Computed properties of Zr4Hf5Ti3V4 (I4mm)

This crystal was derived from ZrTi2Mo (P4/mmm) by replacing Mo by V, then replacing 62.5% of the Ti by Mn in an ordered pattern, then replacing Mn by Hf.

How was it computed?
The geometry is from PBEsol (VASP, 500 eV cutoff) under symmetry constraints. Values from the machine-learned potential PET-OMat-S follow a separate relaxation.

Computing times, on virtual CPUs of a shared Intel Xeon server
Method | k-points | One run
PBEsol (VASP) | 6×6×6 | not given
TM (VASP) | 6×6×6 | not given
r2SCAN (GPAW) | 6×6×6 | 46 min on 8 CPUs
PET-OMat-S | n/a | under 1 s on 1 CPU
One run is the wall time to compute the 16-atom cell from scratch, at fixed geometry with those k-points, plus any analysis of its bands, orbitals and charges, which differs between methods.

A machine-learned potential finds that this structure, once disturbed, distorts and gains at least 6 meV per atom. The density of states is a broadened average over interpolated bands, and can be 20% or more from the value at the Fermi level itself.

What does the calculation predict?
Formation energy (eV/atom): PBEsol gives 0.113, PET-OMat-S gives 0.117
Volume per atom (Å³): PBEsol gives 18.48, PET-OMat-S gives 19.52
Density of states within 0.4 eV of E_F (states/eV per atom): PBEsol gives 1.66

It has no band gap in PBEsol.

What is known of its stability?
At 0 K, PET-OMat-S finds it unstable, with imaginary vibration at the zone centre (down to 49i cm⁻¹). In PBEsol it is unstable against its elements.

Where are the atoms?
{"space_group": "I4mm (No. 107)", "abc_angstrom": [6.474, 6.474, 14.108], "angles": [90, 90, 90], "sites": [["Hf", "2a", 0, 0, 0.3987], ["Ti", "4b", 0, 0.5, 0.3941], ["Hf", "2a", 0, 0, 0.8881], ["Hf", "2a", 0, 0, 0.6125], ["Hf", "4b", 0, 0.5, 0.1065], ["Ti", "2a", 0, 0, 0.1028], ["Zr", "8c", 0.2435, 0.2435, 0.252], ["V", "8c", 0.2586, 0.2586, 0.4972]]}